Relaxed structures: Al5PAs3Sb

Biaxial strain was applied to Al5PAs3Sb in the (001) plane. Positive strain is tensile. Indices refer to the conventional cell of the ordered crystal (Imm2). On the tetragonal axes of the simpler crystal in which P and As aren't told apart, (001) is of the type {001}. The atoms and the rest of the lattice relaxed, so that the only stress is the imposed one.

Al5PAs3Sb (Imm2), -1.2% biaxial strain in the (001) plane, relaxed in PBE (VASP):
{"group": "Imm2", "cell": {"a": 4.044, "b": 4.044, "c": 29.216}, "sites": [["Al", "2a", 0, 0, 0.2004], ["Al", "2a", 0, 0, 0.3967], ["Al", "2a", 0, 0, 0.6094], ["Al", "2a", 0, 0, 0.7984], ["Al", "2a", 0, 0, 0.9951], ["As", "2b", 0, 0.5, 0.2494], ["As", "2b", 0, 0.5, 0.4459], ["As", "2b", 0, 0.5, 0.8476], ["P", "2b", 0, 0.5, 0.6549], ["Sb", "2b", 0, 0.5, 0.0522]]}

Al5PAs3Sb (Imm2), +1.2% biaxial strain in the (001) plane, relaxed in PBE (VASP):
{"group": "Imm2", "cell": {"a": 4.142, "b": 4.143, "c": 28.549}, "sites": [["Al", "2a", 0, 0, 0.2004], ["Al", "2a", 0, 0, 0.3965], ["Al", "2a", 0, 0, 0.6097], ["Al", "2a", 0, 0, 0.7983], ["Al", "2a", 0, 0, 0.995], ["As", "2b", 0, 0.5, 0.2493], ["As", "2b", 0, 0.5, 0.4457], ["As", "2b", 0, 0.5, 0.8475], ["P", "2b", 0, 0.5, 0.6552], ["Sb", "2b", 0, 0.5, 0.0523]]}

Al5PAs3Sb (Imm2), +2.4% biaxial strain in the (001) plane, relaxed in PBE (VASP):
{"group": "Imm2", "cell": {"a": 4.191, "b": 4.192, "c": 28.203}, "sites": [["Al", "2a", 0, 0, 0.2005], ["Al", "2a", 0, 0, 0.3965], ["Al", "2a", 0, 0, 0.6099], ["Al", "2a", 0, 0, 0.7983], ["Al", "2a", 0, 0, 0.995], ["As", "2b", 0, 0.5, 0.2493], ["As", "2b", 0, 0.5, 0.4456], ["As", "2b", 0, 0.5, 0.8474], ["P", "2b", 0, 0.5, 0.6553], ["Sb", "2b", 0, 0.5, 0.0524]]}

Al5PAs3Sb (Imm2), +2.4% biaxial strain in the (001) plane, other dimensions held, relaxed in PBE (VASP):
{"group": "Imm2", "cell": {"a": 4.191, "b": 4.192, "c": 28.886}, "sites": [["Al", "2a", 0, 0, 0.2004], ["Al", "2a", 0, 0, 0.3966], ["Al", "2a", 0, 0, 0.6095], ["Al", "2a", 0, 0, 0.7983], ["Al", "2a", 0, 0, 0.9951], ["As", "2b", 0, 0.5, 0.2493], ["As", "2b", 0, 0.5, 0.4458], ["As", "2b", 0, 0.5, 0.8475], ["P", "2b", 0, 0.5, 0.6551], ["Sb", "2b", 0, 0.5, 0.0523]]}
